Relaxed structures: LuAgO2

A uniaxial stress strained LuAgO2 along [11-20]. Positive strain is tensile. Indices refer to the conventional cell of the ordered crystal (R-3m). The atoms and the rest of the lattice relaxed, so that the only stress is the imposed one.

LuAgO2 (R-3m), relaxed in PBEsol (VASP):
{"group": "R-3m", "cell": {"a": 3.397, "c": 18.498}, "sites": [["Ag", "3a", 0, 0, 0], ["Lu", "3b", 0, 0, 0.5], ["O", "6c", 0, 0, 0.1104]]}

LuAgO2 (R-3m), +0.5% uniaxial strain along [11-20], relaxed in PBEsol (VASP):
{"group": "C2/m", "cell": {"a": 5.878, "b": 3.414, "c": 6.463, "beta": 107.64}, "sites": [["Ag", "2a", 0, 0, 0], ["Lu", "2d", 0, 0.5, 0.5], ["O", "4i", 0.11, 0, 0.3314]]}

LuAgO2 (R-3m), +1% uniaxial strain along [11-20], relaxed in PBEsol (VASP):
{"group": "C2/m", "cell": {"a": 5.871, "b": 3.431, "c": 6.455, "beta": 107.61}, "sites": [["Ag", "2a", 0, 0, 0], ["Lu", "2d", 0, 0.5, 0.5], ["O", "4i", 0.1096, 0, 0.3317]]}

LuAgO2 (R-3m), +1.5% uniaxial strain along [11-20], relaxed in PBEsol (VASP):
{"group": "C2/m", "cell": {"a": 5.864, "b": 3.448, "c": 6.447, "beta": 107.59}, "sites": [["Ag", "2a", 0, 0, 0], ["Lu", "2d", 0, 0.5, 0.5], ["O", "4i", 0.1093, 0, 0.3321]]}

LuAgO2 (R-3m), +1.5% uniaxial strain along [11-20], relaxed in optB88-vdW (CP2K):
{"group": "C2/m", "cell": {"a": 5.887, "b": 3.462, "c": 6.61, "beta": 108.03}, "sites": [["Ag", "2a", 0, 0, 0], ["Lu", "2d", 0, 0.5, 0.5], ["O", "4i", 0.1072, 0, 0.334]]}

LuAgO2 (R-3m), +1.5% uniaxial strain along [11-20], other dimensions held, relaxed in PBEsol (VASP):
{"group": "C2/m", "cell": {"a": 5.885, "b": 3.448, "c": 6.47, "beta": 107.65}, "sites": [["Ag", "2a", 0, 0, 0], ["Lu", "2d", 0, 0.5, 0.5], ["O", "4i", 0.1094, 0, 0.332]]}
